Relaxed structures: NaO4Cl

In NaO4Cl, every Na atom was replaced by Li or Rb. Each began in the structure of NaO4Cl, and the atoms and the lattice relaxed within its symmetry.

NaO4Cl (Cmcm), relaxed in PBEsol (Quantum ESPRESSO):
{"group": "Cmcm", "cell": {"a": 7.122, "b": 6.452, "c": 7.148}, "sites": [["Cl", "4c", 0, 0.1651, 0.25], ["Na", "4c", 0, 0.3378, 0.75], ["O", "8f", 0, 0.2985, 0.0855], ["O", "8g", 0.1659, 0.0324, 0.25]]}
